Relaxed structures: MnCo2Ge

In MnCo2Ge, one Mn atom in 8 was replaced by Mg, Ag or Cd. All runs used one cell of 32 atoms, in which the atoms and the lattice relaxed.

Mg substituting for Mn in MnCo2Ge (Fm-3m), 1 in 8, spin-polarized, relaxed in r2SCAN:
{"group": "Fm-3m", "cell": {"a": 11.388}, "sites": [["Co", "32f", 0.125, 0.125, 0.375], ["Co", "32f", 0.1272, 0.1272, 0.1272], ["Ge", "8c", 0.25, 0.25, 0.25], ["Ge", "24e", 0, 0, 0.2497], ["Mg", "4a", 0, 0, 0], ["Mn", "4b", 0, 0, 0.5], ["Mn", "24d", 0, 0.25, 0.25]]}

Mg substituting for Mn in MnCo2Ge (Fm-3m), 1 in 8, spin-polarized, relaxed in PBEsol:
{"group": "Fm-3m", "cell": {"a": 11.325}, "sites": [["Co", "32f", 0.125, 0.125, 0.375], ["Co", "32f", 0.1274, 0.1274, 0.1274], ["Ge", "8c", 0.25, 0.25, 0.25], ["Ge", "24e", 0, 0, 0.2501], ["Mg", "4a", 0, 0, 0], ["Mn", "4b", 0, 0, 0.5], ["Mn", "24d", 0, 0.25, 0.25]]}

Ag substituting for Mn in MnCo2Ge (Fm-3m), 1 in 8, spin-polarized, relaxed in r2SCAN (doubtful: the cells may be in different spin or electronic states, so their differences needn't come from the stated change):
{"group": "Fm-3m", "cell": {"a": 11.454}, "sites": [["Ag", "4a", 0, 0, 0], ["Co", "32f", 0.1253, 0.1253, 0.3747], ["Co", "32f", 0.1258, 0.1258, 0.1258], ["Ge", "8c", 0.25, 0.25, 0.25], ["Ge", "24e", 0, 0, 0.255], ["Mn", "4b", 0, 0, 0.5], ["Mn", "24d", 0, 0.25, 0.25]]}

Ag substituting for Mn in MnCo2Ge (Fm-3m), 1 in 8, spin-polarized, relaxed in PBEsol:
{"group": "Fm-3m", "cell": {"a": 11.346}, "sites": [["Ag", "4a", 0, 0, 0], ["Co", "32f", 0.1247, 0.1247, 0.3753], ["Co", "32f", 0.1293, 0.1293, 0.1293], ["Ge", "8c", 0.25, 0.25, 0.25], ["Ge", "24e", 0, 0, 0.2509], ["Mn", "4b", 0, 0, 0.5], ["Mn", "24d", 0, 0.25, 0.25]]}

Cd substituting for Mn in MnCo2Ge (Fm-3m), 1 in 8, spin-polarized, relaxed in r2SCAN:
{"group": "Fm-3m", "cell": {"a": 11.442}, "sites": [["Cd", "4a", 0, 0, 0], ["Co", "32f", 0.1251, 0.1251, 0.3749], ["Co", "32f", 0.1285, 0.1285, 0.1285], ["Ge", "8c", 0.25, 0.25, 0.25], ["Ge", "24e", 0, 0, 0.2531], ["Mn", "4b", 0, 0, 0.5], ["Mn", "24d", 0, 0.25, 0.25]]}

Cd substituting for Mn in MnCo2Ge (Fm-3m), 1 in 8, spin-polarized, relaxed in PBEsol:
{"group": "Fm-3m", "cell": {"a": 11.368}, "sites": [["Cd", "4a", 0, 0, 0], ["Co", "32f", 0.125, 0.125, 0.375], ["Co", "32f", 0.1289, 0.1289, 0.1289], ["Ge", "8c", 0.25, 0.25, 0.25], ["Ge", "24e", 0, 0, 0.253], ["Mn", "4b", 0, 0, 0.5], ["Mn", "24d", 0, 0.25, 0.25]]}
